Y2MnZrS6 (R3)

The starting structure is a calculated one from the Alexandria database (agm004957743).

Method
HSE06: hybrid DFT (VASP), gave the structure
r2SCAN: meta-GGA DFT (VASP), relaxed for itself
PET-OMat-S: machine-learned potential, relaxed for itself

Computing times, on virtual CPUs of a shared Intel Xeon server
Method | k-points | One run
HSE06 (VASP) | 2×2×2 | not given
r2SCAN (VASP) | 5×5×5 | not given
TM (VASP) | 5×5×5 | not given
PET-OMat-S | n/a | under 1 s on 1 CPU
PBEsol+DMFT (w2dynamics) | 6×6×6 | 13 min on 8 CPUs
One run is the wall time to compute the 10-atom cell from scratch, at fixed geometry with those k-points, plus any analysis of its bands, orbitals and charges, which differs between methods. Semilocal runs correct the energies, forces and stresses of HSE06 (VASP) for a coarse k-mesh, and a single run's time leaves them out. DMFT's k-points and times are for primitive cells, which can have fewer atoms, and one run covers its bands and all the iterations of its loop.

The formation energy's elemental references include antiferromagnetic fcc Mn and the S8 molecule. The HSE06 k-mesh is coarse, which can put its gap about 0.1 eV off. The spins were started parallel, and another order may lie lower.

Structure
The crystal is trigonal (R3). Its primitive cell in JSON:
{"lattice_angstrom": [[-5.957, -3.3359, 1.926], [-5.957, 3.3359, 1.926], [-5.957, 0.0, -3.8519]], "species": ["S", "S", "S", "S", "S", "S", "Mn", "Y", "Y", "Zr"], "fractional": [[0.0867, 0.4168, 0.6867], [0.4168, 0.6867, 0.0867], [0.6867, 0.0867, 0.4168], [0.9308, 0.5735, 0.1853], [0.5735, 0.1853, 0.9308], [0.1853, 0.9308, 0.5735], [0.7968, 0.7968, 0.7968], [0.9992, 0.9992, 0.9992], [0.5025, 0.5025, 0.5025], [0.303, 0.303, 0.303]]}

Stability
At 0 K, PBEsol in the program VASP finds no imaginary vibration at the zone centre.

Properties
Property | Method and value
Band gap (eV) | HSE06 gives 2.60, r2SCAN gives 1.69
Formation energy (eV/atom) | HSE06 gives −1.876, r2SCAN gives −1.939, PET-OMat-S gives −1.596
Spin moment per atom (μB) | HSE06 gives 0.50, r2SCAN gives 0.50
Volume per atom (Å³) | HSE06 gives 22.96, r2SCAN gives 22.97, PET-OMat-S gives 22.96

PBEsol in the program VASP disagrees on the band gap, giving 0.76 eV. Local-orbital LDA in the program SIESTA disagrees on the band gap, giving 0.94 eV. Dynamical mean-field theory (PBEsol+DMFT in w2dynamics; U = 6 eV and J = 0.76 eV on Mn d; a static U of 3 eV on S p) describes the paramagnet at 600 K. Such results depend on U and J, and a gap is typically 0.6 eV off. The paramagnet is an insulator, whose states are 27% Mn d just below the gap and 1% just above. It has a gap of about 1.9 eV and unscreened d moments of up to 4.8 μB.